Fe2Co3Ni3 (P4mm)

The starting structure is that of Ni3Fe (Pm-3m), with half of the Ni replaced by Co in one ordered arrangement.

Structure relaxed by PBEsol in the program VASP. Relaxed separately: the machine-learned potential SevenNet-0.

Computing times, on virtual CPUs of a shared server
Method | k-points | One run
PBEsol (VASP) | 11×11×5 | 3.1 min on 2 CPUs
SevenNet-0 | n/a | under 1 s on 1 CPU
One run is the wall time to compute the 8-atom cell from scratch, at fixed geometry with those k-points, plus any analysis of its bands, orbitals and charges, which differs between methods.

The density of states is a broadened average over interpolated bands, and can be 20% or more from the value at the Fermi level itself. The spins were started parallel, and another order may lie lower.

The crystal is tetragonal, P4mm (No. 99), with a = 3.486 Å, c = 6.951 Å. Its sites are Fe 1a (0, 0, 0.004), 1a (0, 0, 0.498); Co 2c (0, 1/2, 0.250), 1b (1/2, 1/2, 0.500); Ni 1b (1/2, 1/2, 0.000), 2c (0, 1/2, 0.750).

Property | PBEsol | SevenNet-0
Formation energy (eV/atom) | −0.037 | −0.021
Bulk modulus (GPa) | n/a | 153
Density of states within 0.4 eV of E_F (states/eV per atom) | 0.93 | n/a

At 0 K, SevenNet-0 finds no imaginary vibration in a supercell of 32 atoms.